Relaxed structures: Hf3ZrN4

A uniaxial stress strained Hf3ZrN4 along [010]. Positive strain is tensile. Indices refer to the conventional cell of the ordered crystal (Imm2). On the hexagonal axes of the simpler crystal in which Zr and Hf aren't told apart, [010] is of the type <0001>. The atoms and the rest of the lattice relaxed, so that the only stress is the imposed one.

Hf3ZrN4 (Imm2), relaxed in r2SCAN (VASP):
{"group": "Imm2", "cell": {"a": 3.147, "b": 10.861, "c": 5.452}, "sites": [["Hf", "2b", 0, 0.5, 0.6671], ["Hf", "4d", 0, 0.2506, 0.3333], ["N", "4d", 0, 0.1256, 0.0043], ["N", "4d", 0, 0.3731, 0.9957], ["Zr", "2a", 0, 0, 0.6664]]}

Hf3ZrN4 (Imm2), -2% uniaxial strain along [010], relaxed in r2SCAN (VASP):
{"group": "Imm2", "cell": {"a": 3.158, "b": 10.644, "c": 5.472}, "sites": [["Hf", "2b", 0, 0.5, 0.6671], ["Hf", "4d", 0, 0.2507, 0.3333], ["N", "4d", 0, 0.1255, 0.0045], ["N", "4d", 0, 0.3733, 0.9954], ["Zr", "2a", 0, 0, 0.6663]]}

Hf3ZrN4 (Imm2), -2% uniaxial strain along [010], relaxed in PBE (VASP):
{"group": "Imm2", "cell": {"a": 3.173, "b": 10.687, "c": 5.496}, "sites": [["Hf", "2b", 0, 0.5, 0.6672], ["Hf", "4d", 0, 0.2506, 0.3333], ["N", "4d", 0, 0.1254, 0.0039], ["N", "4d", 0, 0.3735, 0.9961], ["Zr", "2a", 0, 0, 0.6662]]}

Hf3ZrN4 (Imm2), -1% uniaxial strain along [010], relaxed in r2SCAN (VASP):
{"group": "Imm2", "cell": {"a": 3.153, "b": 10.752, "c": 5.462}, "sites": [["Hf", "2b", 0, 0.5, 0.6671], ["Hf", "4d", 0, 0.2506, 0.3333], ["N", "4d", 0, 0.1255, 0.0044], ["N", "4d", 0, 0.3732, 0.9955], ["Zr", "2a", 0, 0, 0.6663]]}

Hf3ZrN4 (Imm2), -1% uniaxial strain along [010], relaxed in PBE (VASP):
{"group": "Imm2", "cell": {"a": 3.166, "b": 10.796, "c": 5.486}, "sites": [["Hf", "2b", 0, 0.5, 0.3328], ["Hf", "4d", 0, 0.2506, 0.6667], ["N", "4d", 0, 0.1254, 0.9962], ["N", "4d", 0, 0.3734, 0.0038], ["Zr", "2a", 0, 0, 0.3338]]}

Hf3ZrN4 (Imm2), +1% uniaxial strain along [010], relaxed in r2SCAN (VASP):
{"group": "Imm2", "cell": {"a": 3.141, "b": 10.97, "c": 5.442}, "sites": [["Hf", "2b", 0, 0.5, 0.6672], ["Hf", "4d", 0, 0.2505, 0.3332], ["N", "4d", 0, 0.1256, 0.0042], ["N", "4d", 0, 0.373, 0.9958], ["Zr", "2a", 0, 0, 0.6664]]}

Hf3ZrN4 (Imm2), +1% uniaxial strain along [010], relaxed in PBE (VASP):
{"group": "Imm2", "cell": {"a": 3.155, "b": 11.014, "c": 5.465}, "sites": [["Hf", "2b", 0, 0.5, 0.6672], ["Hf", "4d", 0, 0.2505, 0.3332], ["N", "4d", 0, 0.1255, 0.0037], ["N", "4d", 0, 0.3733, 0.9963], ["Zr", "2a", 0, 0, 0.6663]]}

Hf3ZrN4 (Imm2), +2% uniaxial strain along [010], relaxed in r2SCAN (VASP):
{"group": "Imm2", "cell": {"a": 3.136, "b": 11.078, "c": 5.433}, "sites": [["Hf", "2b", 0, 0.5, 0.6672], ["Hf", "4d", 0, 0.2505, 0.3332], ["N", "4d", 0, 0.1257, 0.0041], ["N", "4d", 0, 0.3729, 0.9959], ["Zr", "2a", 0, 0, 0.6664]]}

Hf3ZrN4 (Imm2), +2% uniaxial strain along [010], relaxed in PBE (VASP):
{"group": "Imm2", "cell": {"a": 3.149, "b": 11.124, "c": 5.455}, "sites": [["Hf", "2b", 0, 0.5, 0.6672], ["Hf", "4d", 0, 0.2505, 0.3332], ["N", "4d", 0, 0.1255, 0.0036], ["N", "4d", 0, 0.3732, 0.9964], ["Zr", "2a", 0, 0, 0.6663]]}

Hf3ZrN4 (Imm2), +2% uniaxial strain along [010], other dimensions held, relaxed in r2SCAN (VASP):
{"group": "Imm2", "cell": {"a": 3.147, "b": 11.078, "c": 5.452}, "sites": [["Hf", "2b", 0, 0.5, 0.3329], ["Hf", "4d", 0, 0.2505, 0.6668], ["N", "4d", 0, 0.1257, 0.9958], ["N", "4d", 0, 0.3729, 0.0042], ["Zr", "2a", 0, 0, 0.3336]]}

Hf3ZrN4 (Imm2), +2% uniaxial strain along [010], other dimensions held, relaxed in PBE (VASP):
{"group": "Imm2", "cell": {"a": 3.161, "b": 11.124, "c": 5.475}, "sites": [["Hf", "2b", 0, 0.5, 0.3328], ["Hf", "4d", 0, 0.2505, 0.6668], ["N", "4d", 0, 0.1255, 0.9963], ["N", "4d", 0, 0.3732, 0.0037], ["Zr", "2a", 0, 0, 0.3337]]}
